Crystal record: Ga3As2NP4 (R3m)

Ga3As2NP4 was modelled from Ga3Al2NP4 (R3m; itself made from GaP by substitution) by replacing Al by As.

How was it computed?
We optimised the atoms and lattice with plane-wave r2SCAN in VASP, keeping the symmetry. For comparison we relaxed it with the machine-learned potential PET-MAD-S 1.6.

Computing times, on virtual CPUs of a shared Intel Xeon server
Method | k-points | One run
r2SCAN (VASP) | 10×10×10 | 2.9 min on 16 CPUs
PET-MAD-S 1.6 | n/a | under 1 s on 1 CPU
One run is the wall time to compute the 10-atom cell from scratch, at fixed geometry with those k-points, plus any analysis of its bands, orbitals and charges, which differs between methods.

A machine-learned potential finds that this structure, once disturbed, distorts and gains at least 100 meV per atom. The formation energy's elemental references include orthorhombic P. The density of states is a broadened average over interpolated bands, and can be 20% or more from the value at the Fermi level itself.

Where are the atoms?
The crystal is trigonal (R3m). Its primitive cell in JSON:
{"lattice_angstrom": [[1.9186, 3.3231, 0.0], [-1.9186, 3.3231, 0.0], [0.0, -2.2154, 15.7566]], "species": ["N", "As", "As", "P", "P", "P", "P", "Ga", "Ga", "Ga"], "fractional": [[0.1556, 0.1556, 0.4667], [0.1951, 0.1951, 0.5852], [0.4072, 0.4072, 0.2216], [0.9424, 0.9424, 0.8272], [0.5425, 0.5425, 0.6275], [0.7631, 0.7631, 0.2892], [0.3426, 0.3426, 0.0279], [0.9941, 0.9941, 0.9824], [0.5938, 0.5938, 0.7814], [0.8136, 0.8136, 0.4409]]}

What does the calculation predict?
Property | r2SCAN | PET-MAD-S 1.6
Formation energy (eV/atom) | 0.108 | 0.096
Volume per atom (Å³) | 20.09 | 20.00
Density of states at E_F (states/eV per atom) | 0.27 | n/a

It has no band gap in r2SCAN.

What is known of its stability?
At 0 K, PET-MAD-S 1.6 finds it unstable against strain. In r2SCAN it is unstable against its elements.